Relaxed structures: In2HfO5

Films of In2HfO5 with (001) faces were cut to different thicknesses. Each has the bulk's composition, and bare surfaces. Indices refer to the conventional cell of the ordered crystal (Cmcm). The in-plane lattice was held at the bulk's, and all atoms relaxed.

In2HfO5 (Cmcm), relaxed in HSE06:
{"group": "Cmcm", "cell": {"a": 3.943, "b": 10.754, "c": 10.751}, "sites": [["Hf", "4c", 0, 0.1792, 0.25], ["In", "8f", 0, 0.1373, 0.5617], ["O", "4c", 0, 0.2555, 0.75], ["O", "8f", 0, 0.047, 0.1188], ["O", "8f", 0, 0.2978, 0.082]]}

In2HfO5 (Cmcm), relaxed in PBEsol:
{"group": "Cmcm", "cell": {"a": 3.945, "b": 10.778, "c": 10.732}, "sites": [["Hf", "4c", 0, 0.1794, 0.25], ["In", "8f", 0, 0.1373, 0.5618], ["O", "4c", 0, 0.2556, 0.75], ["O", "8f", 0, 0.0469, 0.1197], ["O", "8f", 0, 0.2971, 0.082]]}

In2HfO5 (Cmcm), relaxed in r2SCAN:
{"group": "Cmcm", "cell": {"a": 3.955, "b": 10.759, "c": 10.74}, "sites": [["Hf", "4c", 0, 0.1796, 0.25], ["In", "8f", 0, 0.1376, 0.5622], ["O", "4c", 0, 0.2553, 0.75], ["O", "8f", 0, 0.0473, 0.1192], ["O", "8f", 0, 0.2981, 0.0818]]}

In2HfO5 (Cmcm), relaxed in r2SCAN+D3(BJ):
{"group": "Cmcm", "cell": {"a": 3.949, "b": 10.736, "c": 10.713}, "sites": [["Hf", "4c", 0, 0.18, 0.25], ["In", "8f", 0, 0.1375, 0.5623], ["O", "4c", 0, 0.2548, 0.75], ["O", "8f", 0, 0.0473, 0.1193], ["O", "8f", 0, 0.2983, 0.0816]]}

The (001) surface of In2HfO5 (Cmcm), 5.4 Å film, relaxed in HSE06:
8
Lattice="5.7273 -0.0034 0 -1.3553 3.7031 0 0 0 17.0398" pbc="T T F"
O 3.101 1.135 6.769
In 3.003 3.199 6.793
O 0.462 0.169 7.078
Hf 1.675 0.613 8.52
O 1.713 2.726 8.52
O 0.462 0.169 9.961
In 3.003 3.199 10.246
O 3.101 1.135 10.27

The (001) surface of In2HfO5 (Cmcm), 5.4 Å film, relaxed in PBEsol:
8
Lattice="5.7385 -0.0002 0 -1.3559 3.7047 0 0 0 17.0398" pbc="T T F"
O 3.097 1.133 6.796
In 3.019 3.205 6.81
O 0.477 0.175 7.065
Hf 1.678 0.614 8.52
O 1.697 2.722 8.52
O 0.477 0.175 9.975
O 3.097 1.133 10.244
In 3.019 3.205 10.23

The (001) surface of In2HfO5 (Cmcm), 5.4 Å film, relaxed in r2SCAN:
8
Lattice="5.7313 -0.0082 0 -1.3594 3.7142 0 0 0 17.0398" pbc="T T F"
O 3.106 1.137 6.789
In 3.001 3.204 6.799
O 0.469 0.172 7.069
Hf 1.674 0.613 8.52
O 1.696 2.727 8.52
O 0.469 0.172 9.971
In 3.001 3.204 10.24
O 3.106 1.137 10.251

The (001) surface of In2HfO5 (Cmcm), 5.4 Å film, relaxed in r2SCAN+D3(BJ):
8
Lattice="5.7194 -0.0091 0 -1.3572 3.7081 0 0 0 17.0398" pbc="T T F"
O 3.098 1.134 6.785
In 2.993 3.198 6.796
O 0.469 0.172 7.067
Hf 1.67 0.611 8.52
O 1.694 2.723 8.52
O 0.469 0.172 9.972
In 2.993 3.198 10.244
O 3.098 1.134 10.255

The (001) surface of In2HfO5 (Cmcm), 10.7 Å film, relaxed in HSE06:
16
Lattice="5.7273 -0.0034 0 -1.3553 3.7031 0 0 0 22.4063" pbc="T T F"
O 3.264 1.195 6.887
In 3.163 3.257 6.943
O 0.629 0.23 6.977
Hf 1.804 0.66 8.439
O 1.785 2.753 8.548
O 0.442 0.162 9.872
O 3.009 1.101 10.329
In 2.978 3.189 10.618
In 1.394 0.51 11.788
O 1.363 2.598 12.078
O 3.93 3.538 12.535
O 2.587 0.947 13.858
Hf 2.568 3.039 13.968
O 3.743 3.469 15.429
In 1.209 0.443 15.463
O 1.108 2.505 15.519

The (001) surface of In2HfO5 (Cmcm), 10.7 Å film, relaxed in PBEsol:
16
Lattice="5.7385 -0.0002 0 -1.3559 3.7047 0 0 0 22.4063" pbc="T T F"
O 0.704 0.258 6.943
O 3.33 1.219 6.969
In 3.243 3.287 7.018
Hf 1.836 0.672 8.446
O 1.8 2.759 8.573
O 0.44 0.161 9.847
O 3.018 1.105 10.339
In 2.989 3.194 10.628
In 1.394 0.51 11.779
O 1.364 2.6 12.068
O 3.943 3.544 12.559
O 2.583 0.945 13.833
Hf 2.547 3.033 13.96
In 1.14 0.417 15.388
O 1.052 2.486 15.437
O 3.679 3.447 15.464

The (001) surface of In2HfO5 (Cmcm), 10.7 Å film, relaxed in r2SCAN:
16
Lattice="5.7313 -0.0082 0 -1.3594 3.7142 0 0 0 22.4063" pbc="T T F"
O 0.72 0.263 6.939
O 3.358 1.229 6.981
In 3.246 3.294 7.016
Hf 1.845 0.675 8.447
O 1.807 2.767 8.576
O 0.442 0.162 9.845
O 3.024 1.107 10.349
In 2.98 3.196 10.625
In 1.392 0.51 11.781
O 1.347 2.599 12.058
O 3.93 3.544 12.561
O 2.565 0.939 13.83
Hf 2.527 3.031 13.959
In 1.126 0.412 15.391
O 1.013 2.477 15.425
O 3.652 3.443 15.467

The (001) surface of In2HfO5 (Cmcm), 10.7 Å film, relaxed in r2SCAN+D3(BJ):
16
Lattice="5.7194 -0.0091 0 -1.3572 3.7081 0 0 0 22.4063" pbc="T T F"
O 0.745 0.273 6.932
O 3.377 1.236 7.005
In 3.264 3.297 7.038
Hf 1.854 0.679 8.453
O 1.814 2.766 8.588
O 0.441 0.161 9.839
O 3.024 1.107 10.356
In 2.975 3.191 10.63
In 1.387 0.508 11.776
O 1.339 2.592 12.05
O 3.922 3.538 12.567
O 2.548 0.933 13.818
Hf 2.508 3.02 13.953
In 1.099 0.402 15.369
O 0.986 2.463 15.401
O 3.618 3.426 15.474

The (001) surface of In2HfO5 (Cmcm), 16.1 Å film, relaxed in HSE06:
24
Lattice="5.7273 -0.0034 0 -1.3553 3.7031 0 0 0 27.7728" pbc="T T F"
O 3.214 1.176 6.872
In 3.112 3.239 6.921
O 0.579 0.212 6.977
Hf 1.756 0.643 8.438
O 1.745 2.738 8.539
O 0.408 0.149 9.871
O 2.952 1.08 10.329
In 2.931 3.172 10.573
In 1.343 0.492 11.828
O 1.312 2.58 12.087
O 3.863 3.513 12.478
O 2.549 0.933 13.886
Hf 2.516 3.021 13.886
O 3.863 3.513 15.295
O 1.312 2.58 15.686
In 1.343 0.492 15.945
In 2.931 3.172 17.2
O 2.952 1.08 17.444
O 0.408 0.149 17.902
O 1.745 2.738 19.234
Hf 1.756 0.643 19.334
O 0.579 0.212 20.796
O 3.214 1.176 20.9
In 3.112 3.239 20.852

The (001) surface of In2HfO5 (Cmcm), 16.1 Å film, relaxed in PBEsol:
24
Lattice="5.7385 -0.0002 0 -1.3559 3.7047 0 0 0 27.7728" pbc="T T F"
O 0.631 0.231 6.946
O 3.258 1.192 6.956
In 3.168 3.26 6.994
Hf 1.764 0.646 8.45
O 1.739 2.737 8.566
O 0.388 0.142 9.853
O 2.935 1.074 10.347
In 2.923 3.17 10.583
In 1.327 0.486 11.83
O 1.3 2.576 12.096
O 3.857 3.512 12.49
O 2.539 0.929 13.886
Hf 2.501 3.016 13.886
O 3.857 3.512 15.283
O 1.3 2.576 15.677
In 1.327 0.486 15.943
In 2.923 3.17 17.19
O 2.935 1.074 17.425
O 0.388 0.142 17.92
O 1.739 2.737 19.206
Hf 1.764 0.646 19.323
O 0.631 0.231 20.827
O 3.258 1.192 20.817
In 3.168 3.26 20.778

The (001) surface of In2HfO5 (Cmcm), 16.1 Å film, relaxed in r2SCAN:
24
Lattice="5.7313 -0.0082 0 -1.3594 3.7142 0 0 0 27.7728" pbc="T T F"
O 0.637 0.233 6.941
O 3.277 1.199 6.962
In 3.162 3.263 6.987
Hf 1.765 0.646 8.448
O 1.738 2.742 8.566
O 0.384 0.14 9.85
O 2.934 1.074 10.355
In 2.907 3.17 10.578
In 1.321 0.484 11.832
O 1.28 2.574 12.092
O 3.838 3.511 12.484
O 2.525 0.924 13.886
Hf 2.485 3.015 13.886
O 3.838 3.511 15.289
O 1.28 2.574 15.681
In 1.321 0.484 15.941
In 2.907 3.17 17.195
O 2.934 1.074 17.418
O 0.384 0.14 17.923
O 1.738 2.742 19.207
Hf 1.765 0.646 19.324
O 0.637 0.233 20.832
O 3.277 1.199 20.811
In 3.162 3.263 20.786

The (001) surface of In2HfO5 (Cmcm), 16.1 Å film, relaxed in r2SCAN+D3(BJ):
24
Lattice="5.7194 -0.0091 0 -1.3572 3.7081 0 0 0 27.7728" pbc="T T F"
O 0.653 0.239 6.94
O 3.285 1.202 6.991
In 3.17 3.263 7.012
Hf 1.764 0.646 8.461
O 1.737 2.738 8.584
O 0.376 0.137 9.851
O 2.923 1.07 10.369
In 2.895 3.162 10.587
In 1.311 0.48 11.836
O 1.266 2.566 12.096
O 3.823 3.502 12.489
O 2.509 0.918 13.886
Hf 2.469 3.006 13.886
O 3.823 3.502 15.284
O 1.266 2.566 15.677
In 1.311 0.48 15.936
In 2.895 3.162 17.186
O 2.923 1.07 17.403
O 0.376 0.137 17.922
O 1.737 2.738 19.189
Hf 1.764 0.646 19.312
O 0.653 0.239 20.833
O 3.285 1.202 20.782
In 3.17 3.263 20.761
